Computed properties of Fe6Pt3PdNi2 (P4/mmm)

The starting structure is that of NiFe (P4/mmm), with 1/2 of the Ni replaced by Pt and 1/6 of the Ni replaced by Pd in one ordered arrangement.

Structure relaxed by PBEsol in our DFT code. Also run on that structure: mBEEF (VASP). Relaxed separately: the machine-learned potential PET-OMat-S and r2SCAN (our DFT code).

Computing times, on virtual CPUs of a shared AMD EPYC server
Method | k-points | One run
PBEsol (our DFT code) | 12×12×2 | 38 s on 8 CPUs
mBEEF (VASP) | 12×12×2 | not given
r2SCAN (our DFT code) | 12×12×2 | 39 s on 4 CPUs
HISS (our DFT code) | 11×11×2 | 57 s on 16 CPUs
HSE06 (our DFT code) | 11×11×2 | 47 s on 16 CPUs
PET-OMat-S | n/a | under 1 s on 1 CPU
PBEsol+DMFT (w2dynamics) | 14×14×2 | not given
One run is the wall time to compute the 12-atom cell from scratch, at fixed geometry with those k-points, plus any analysis of its bands, orbitals and charges, which differs between methods. DMFT's k-points and times are for primitive cells, which can have fewer atoms, and one run covers its bands and all the iterations of its loop.

mBEEF is a meta-GGA that was fitted to molecules, solids and adsorption together. The density of states is a broadened average over interpolated bands, and can be 20% or more from the value at the Fermi level itself. Bulk Fe6Pt3PdNi2 was computed with parallel spins. At its relaxed geometry under PBEsol, the lower of two antiparallel starts ends within 15 meV per magnetic atom, so the true order is left open.

Tetragonal, P4/mmm (No. 123), with a = 2.635 Å, c = 21.724 Å
Fe 2g (0, 0, 0.2610), 2g (0, 0, 0.0867), 2g (0, 0, 0.4128)
Ni 2h (1/2, 1/2, 0.3370)
Pd 1c (1/2, 1/2, 0)
Pt 2h (1/2, 1/2, 0.1737), 1d (1/2, 1/2, 1/2)

Method | Formation energy (eV/atom) | Bulk modulus (GPa) | Density of states within 0.4 eV of E_F (states/eV per atom) | Shear modulus (GPa)
PBEsol | −0.094 | 220 | 0.81 | 109
PET-OMat-S | −0.125 | 76 | n/a | 95
mBEEF | n/a | n/a | 0.65 | n/a
r2SCAN | −0.198 | 199 | 0.67 | 80

The hybrid HISS in our DFT code disagrees on the density of states within 0.4 eV of E_F, giving 0.36 states/eV per atom. Local-orbital PBEsol in the program CP2K has no result, as it didn't converge within the allowed steps.

At 0 K, PBEsol finds no imaginary vibration at the zone centre.